Relaxed structures: KICl2

One point defect at a time was put into KICl2: I-on-Cl antisite; I interstitial; H interstitial. The perfect cell has 28 atoms. Its lattice was held, and the atoms relaxed.

KICl2 (R-3m), relaxed in HSE06:
{"group": "R-3m", "cell": {"a": 5.045, "c": 23.36}, "sites": [["Cl", "6c", 0, 0, 0.3907], ["I", "3b", 0, 0, 0.5], ["K", "3a", 0, 0, 0]]}

KICl2 (R-3m), relaxed in PBEsol:
{"group": "R-3m", "cell": {"a": 4.993, "c": 22.888}, "sites": [["Cl", "6c", 0, 0, 0.3883], ["I", "3b", 0, 0, 0.5], ["K", "3a", 0, 0, 0]]}

A neutral I-on-Cl antisite in KICl2 (R-3m), 28-atom cell, relaxed in HSE06:
{"group": "R3", "cell": {"a": 13.348, "c": 23.36}, "sites": [["Cl", "3a", 0, 0, 0.9441], ["Cl", "9b", 0.0391, 0.2463, 0.8467], ["Cl", "9b", 0.0691, 0.2401, 0.6293], ["Cl", "9b", 0.1455, 0.7195, 0.1823], ["Cl", "9b", 0.1465, 0.7168, 0.9639], ["I", "3a", 0, 0, 0.0578], ["I", "3a", 0, 0, 0.1774], ["I", "9b", 0.0544, 0.2441, 0.7384], ["I", "9b", 0.1457, 0.7192, 0.0731], ["K", "3a", 0, 0, 0.5694], ["K", "9b", 0.0537, 0.2564, 0.2522], ["K", "9b", 0.1368, 0.7034, 0.5646]]}

A neutral I-on-Cl antisite in KICl2 (R-3m), 28-atom cell, relaxed in PBEsol:
{"group": "R3", "cell": {"a": 13.211, "c": 22.888}, "sites": [["Cl", "3a", 0, 0, 0.4862], ["Cl", "9b", 0.0503, 0.8139, 0.1336], ["Cl", "9b", 0.0542, 0.8119, 0.9104], ["Cl", "9b", 0.1213, 0.4198, 0.2467], ["Cl", "9b", 0.1664, 0.4249, 0.4684], ["I", "3a", 0, 0, 0.2479], ["I", "3a", 0, 0, 0.3706], ["I", "9b", 0.0539, 0.8125, 0.022], ["I", "9b", 0.1432, 0.4212, 0.3574], ["K", "3a", 0, 0, 0.8605], ["K", "9b", 0.0327, 0.8017, 0.5331], ["K", "9b", 0.1296, 0.4087, 0.8398]]}

A neutral I-on-Cl antisite in KICl2 (R-3m), 28-atom cell, relaxed in r2SCAN:
{"group": "R3", "cell": {"a": 13.174, "c": 23.345}, "sites": [["Cl", "3a", 0, 0, 0.942], ["Cl", "9b", 0.0316, 0.252, 0.8463], ["Cl", "9b", 0.0823, 0.2429, 0.6283], ["Cl", "9b", 0.1439, 0.718, 0.9636], ["Cl", "9b", 0.1474, 0.7261, 0.1839], ["I", "3a", 0, 0, 0.0576], ["I", "3a", 0, 0, 0.1784], ["I", "9b", 0.0575, 0.2485, 0.7374], ["I", "9b", 0.1454, 0.7238, 0.0739], ["K", "3a", 0, 0, 0.5671], ["K", "9b", 0.0545, 0.2597, 0.26], ["K", "9b", 0.1341, 0.6964, 0.5582]]}

A neutral I interstitial in KICl2 (R-3m), 28-atom cell, spin-polarized, relaxed in HSE06:
{"group": "P-1", "cell": {"a": 10.956, "b": 10.956, "c": 10.956, "alpha": 75.06, "beta": 75.06, "gamma": 75.06}, "sites": [["Cl", "2i", 0.0695, 0.6314, 0.9816], ["Cl", "2i", 0.1024, 0.6105, 0.6157], ["Cl", "2i", 0.1717, 0.9665, 0.5161], ["Cl", "2i", 0.2885, 0.8526, 0.1898], ["Cl", "2i", 0.3095, 0.2388, 0.1059], ["Cl", "2i", 0.4027, 0.1691, 0.737], ["Cl", "2i", 0.47, 0.5276, 0.6908], ["I", "1a", 0, 0, 0], ["I", "1g", 0, 0.5, 0.5], ["I", "2i", 0.1901, 0.7268, 0.0896], ["I", "2i", 0.2878, 0.0688, 0.6245], ["I", "2i", 0.4204, 0.3543, 0.2089], ["K", "1d", 0.5, 0, 0], ["K", "2i", 0.0568, 0.1289, 0.2611], ["K", "2i", 0.2142, 0.4035, 0.8452], ["K", "2i", 0.3619, 0.7087, 0.4517]]}

A neutral I interstitial in KICl2 (R-3m), 28-atom cell, spin-polarized, relaxed in PBEsol:
{"group": "P-1", "cell": {"a": 10.788, "b": 10.788, "c": 10.788, "alpha": 75.51, "beta": 75.51, "gamma": 75.51}, "sites": [["Cl", "2i", 0.0136, 0.4655, 0.6661], ["Cl", "2i", 0.1197, 0.1141, 0.602], ["Cl", "2i", 0.1937, 0.0172, 0.9694], ["Cl", "2i", 0.2375, 0.6671, 0.9089], ["Cl", "2i", 0.3048, 0.6444, 0.2108], ["Cl", "2i", 0.3982, 0.2608, 0.1927], ["Cl", "2i", 0.4789, 0.1277, 0.5708], ["I", "1b", 0, 0, 0.5], ["I", "1h", 0.5, 0.5, 0.5], ["I", "2i", 0.1238, 0.5672, 0.7879], ["I", "2i", 0.2952, 0.1395, 0.0809], ["I", "2i", 0.4091, 0.7742, 0.3078], ["K", "1e", 0.5, 0.5, 0], ["K", "2i", 0.0416, 0.7901, 0.1377], ["K", "2i", 0.2434, 0.3725, 0.4442], ["K", "2i", 0.3421, 0.8977, 0.7104]]}

A neutral I interstitial in KICl2 (R-3m), 28-atom cell, spin-polarized, relaxed in r2SCAN:
{"group": "P-1", "cell": {"a": 10.881, "b": 10.881, "c": 10.881, "alpha": 74.51, "beta": 74.51, "gamma": 74.51}, "sites": [["Cl", "2i", 0.0209, 0.9237, 0.3736], ["Cl", "2i", 0.1051, 0.3069, 0.2385], ["Cl", "2i", 0.1947, 0.2877, 0.8531], ["Cl", "2i", 0.2647, 0.5909, 0.8361], ["Cl", "2i", 0.3021, 0.5309, 0.4809], ["Cl", "2i", 0.3821, 0.9009, 0.3853], ["Cl", "2i", 0.4892, 0.8315, 0.0302], ["I", "1a", 0, 0, 0], ["I", "1f", 0.5, 0, 0.5], ["I", "2i", 0.0915, 0.1952, 0.7227], ["I", "2i", 0.2056, 0.4203, 0.3567], ["I", "2i", 0.3793, 0.7107, 0.9324], ["K", "1c", 0, 0.5, 0], ["K", "2i", 0.1579, 0.7912, 0.6047], ["K", "2i", 0.2558, 0.0534, 0.1272], ["K", "2i", 0.4586, 0.3626, 0.7087]]}

A neutral H interstitial in KICl2 (R-3m), 28-atom cell, spin-polarized, relaxed in HSE06:
29
Lattice="-2.5225 7.2819 -7.7868 -7.5676 1.4564 7.7868 5.0451 5.8255 7.7868" pbc="T T T"
Cl -4.915 5.923 -1.331
Cl -0.035 5.992 -1.314
Cl -2.595 10.234 -1.306
K -2.356 4.323 0.117
K -0.007 8.979 0.082
K -5.031 8.973 0.246
Cl 0.17 11.994 1.155
Cl 0.151 2.9 1.379
Cl -2.672 7.174 1.396
Cl -7.469 7.302 1.365
I -0.968 10.389 3.258
I 0.035 2.921 3.934
I -4.95 2.993 3.879
I -2.618 7.177 3.948
I -7.544 7.373 3.931
I 2.559 7.378 3.864
I -5.028 11.773 3.935
H -0.191 11.347 5.217
Cl -4.927 3.019 6.429
Cl 2.642 7.399 6.399
Cl -2.492 7.284 6.488
Cl -4.94 11.642 6.473
K -7.427 1.494 7.694
K -5.063 5.94 7.76
K 0.117 5.879 7.799
K -2.533 10.186 7.94
Cl -5.105 8.807 9.091
Cl 0.065 8.81 9.109
Cl -2.54 4.616 9.168

A neutral H interstitial in KICl2 (R-3m), 28-atom cell, spin-polarized, relaxed in PBEsol:
29
Lattice="-2.4966 7.207 -7.6292 -7.4898 1.4414 7.6292 4.9932 5.7656 7.6292" pbc="T T T"
Cl -4.919 5.802 -1.37
Cl 0.016 5.996 -1.216
Cl -2.538 10.146 -1.226
K -2.374 4.328 -0.034
K -4.996 8.802 0.081
K 0.054 8.953 0.061
Cl 0.181 11.864 1.212
Cl 0.072 2.935 1.293
Cl -2.636 7.123 1.334
Cl -7.386 7.241 1.301
I -1.021 10.087 3.232
I 0.012 2.939 3.849
I -4.903 3.017 3.809
I 2.541 7.31 3.809
I -4.947 11.63 3.841
I -2.585 7.104 3.88
I -7.427 7.338 3.865
H -0.303 11.038 5.01
Cl -4.921 3.063 6.363
Cl -2.449 7.191 6.419
Cl 2.583 7.261 6.35
Cl -4.832 11.581 6.387
K -7.366 1.507 7.601
K 0.123 5.788 7.744
K -5.011 5.916 7.701
K -2.441 10.111 7.748
Cl -2.516 4.468 8.914
Cl 0.102 8.729 8.882
Cl -5.002 8.792 8.875

A neutral H interstitial in KICl2 (R-3m), 28-atom cell, spin-polarized, relaxed in r2SCAN:
29
Lattice="-2.4896 7.187 -7.7815 -7.4689 1.4374 7.7815 4.9793 5.7496 7.7815" pbc="T T T"
Cl -4.853 5.866 -1.322
Cl -0.057 5.984 -1.297
Cl -2.582 10.11 -1.284
K -2.33 4.262 0.068
K -0.031 8.902 0.135
K -4.957 8.839 0.296
Cl 0.242 11.882 1.211
Cl 0.148 2.831 1.349
Cl -7.395 7.192 1.337
Cl -2.591 7.074 1.391
I -0.994 10.243 3.31
I 2.52 7.27 3.846
I 0.024 2.874 3.923
I -4.851 2.962 3.87
I -7.469 7.302 3.921
I -5.008 11.612 3.925
I -2.556 7.055 3.964
H -0.226 11.185 5.22
Cl -4.805 3.005 6.44
Cl 2.594 7.258 6.405
Cl -2.43 7.162 6.517
Cl -4.903 11.44 6.481
K -7.302 1.465 7.591
K -5.034 5.887 7.725
K 0.138 5.774 7.852
K -2.469 10.054 7.889
Cl -2.542 4.588 9.138
Cl -5.038 8.718 9.051
Cl 0.077 8.688 9.076
